Relaxed structures: SrCaCu2As2

In SrCaCu2As2, every Ca atom was replaced by Mg, Cd, Ba or Eu. Each began in the structure of SrCaCu2As2, and the atoms and the lattice relaxed within its symmetry.

SrCaCu2As2 (P-3m1), relaxed in PBEsol (our DFT code):
{"group": "P-3m1", "cell": {"a": 4.168, "c": 8.147}, "sites": [["As", "2d", "1/3", "2/3", 0.7385], ["Ca", "1b", 0, 0, 0.5], ["Cu", "2d", "1/3", "2/3", 0.2658], ["Sr", "1a", 0, 0, 0]]}

SrCaCu2As2 (P-3m1), relaxed in WC (SIESTA):
{"group": "P-3m1", "cell": {"a": 4.209, "c": 8.122}, "sites": [["As", "2d", "1/3", "2/3", 0.7386], ["Ca", "1b", 0, 0, 0.5], ["Cu", "2d", "1/3", "2/3", 0.2666], ["Sr", "1a", 0, 0, 0]]}

SrMgCu2As2 (P-3m1), relaxed in r2SCAN (our DFT code):
{"group": "P-3m1", "cell": {"a": 4.168, "c": 7.618}, "sites": [["As", "2d", "1/3", "2/3", 0.7277], ["Cu", "2d", "1/3", "2/3", 0.3171], ["Mg", "1b", 0, 0, 0.5], ["Sr", "1a", 0, 0, 0]]}

SrMgCu2As2 (P-3m1), relaxed in HSE06 (our DFT code):
{"group": "P-3m1", "cell": {"a": 4.204, "c": 7.544}, "sites": [["As", "2d", "1/3", "2/3", 0.728], ["Cu", "2d", "1/3", "2/3", 0.3252], ["Mg", "1b", 0, 0, 0.5], ["Sr", "1a", 0, 0, 0]]}

SrCdCu2As2 (P-3m1), relaxed in r2SCAN (our DFT code):
{"group": "P-3m1", "cell": {"a": 4.193, "c": 7.767}, "sites": [["As", "2d", "1/3", "2/3", 0.7388], ["Cd", "1b", 0, 0, 0.5], ["Cu", "2d", "1/3", "2/3", 0.3128], ["Sr", "1a", 0, 0, 0]]}

SrCdCu2As2 (P-3m1), relaxed in HSE06 (our DFT code):
{"group": "P-3m1", "cell": {"a": 4.234, "c": 7.675}, "sites": [["As", "2d", "1/3", "2/3", 0.7382], ["Cd", "1b", 0, 0, 0.5], ["Cu", "2d", "1/3", "2/3", 0.318], ["Sr", "1a", 0, 0, 0]]}

SrBaCu2As2 (P-3m1), relaxed in WC (SIESTA):
{"group": "P-3m1", "cell": {"a": 4.286, "c": 8.775}, "sites": [["As", "2d", "1/3", "2/3", 0.7612], ["Ba", "1b", 0, 0, 0.5], ["Cu", "2d", "1/3", "2/3", 0.2372], ["Sr", "1a", 0, 0, 0]]}

SrEuCu2As2 (P-3m1), spin-polarized, relaxed in r2SCAN (our DFT code):
{"group": "P-3m1", "cell": {"a": 4.216, "c": 8.449}, "sites": [["As", "2d", "1/3", "2/3", 0.7439], ["Cu", "2d", "1/3", "2/3", 0.2603], ["Eu", "1b", 0, 0, 0.5], ["Sr", "1a", 0, 0, 0]]}

SrEuCu2As2 (P-3m1), spin-polarized, relaxed in HSE06 (our DFT code):
{"group": "P-3m1", "cell": {"a": 4.275, "c": 8.439}, "sites": [["As", "2d", "1/3", "2/3", 0.7467], ["Cu", "2d", "1/3", "2/3", 0.2538], ["Eu", "1b", 0, 0, 0.5], ["Sr", "1a", 0, 0, 0]]}

SrEuCu2As2 (P-3m1), held on the lattice of SrCaCu2As2, spin-polarized, relaxed in PBEsol (our DFT code):
{"group": "P-3m1", "cell": {"a": 4.168, "c": 8.147}, "sites": [["As", "2d", "1/3", "2/3", 0.7411], ["Cu", "2d", "1/3", "2/3", 0.2642], ["Eu", "1b", 0, 0, 0.5], ["Sr", "1a", 0, 0, 0]]}

SrEuCu2As2 (P-3m1), held on the lattice of SrCaCu2As2, spin-polarized, relaxed in r2SCAN (our DFT code):
{"group": "P-3m1", "cell": {"a": 4.202, "c": 8.249}, "sites": [["As", "2d", "1/3", "2/3", 0.7439], ["Cu", "2d", "1/3", "2/3", 0.2608], ["Eu", "1b", 0, 0, 0.5], ["Sr", "1a", 0, 0, 0]]}

SrEuCu2As2 (P-3m1), held on the lattice of SrCaCu2As2, spin-polarized, relaxed in HSE06 (our DFT code):
{"group": "P-3m1", "cell": {"a": 4.241, "c": 8.208}, "sites": [["As", "2d", "1/3", "2/3", 0.7465], ["Cu", "2d", "1/3", "2/3", 0.2542], ["Eu", "1b", 0, 0, 0.5], ["Sr", "1a", 0, 0, 0]]}
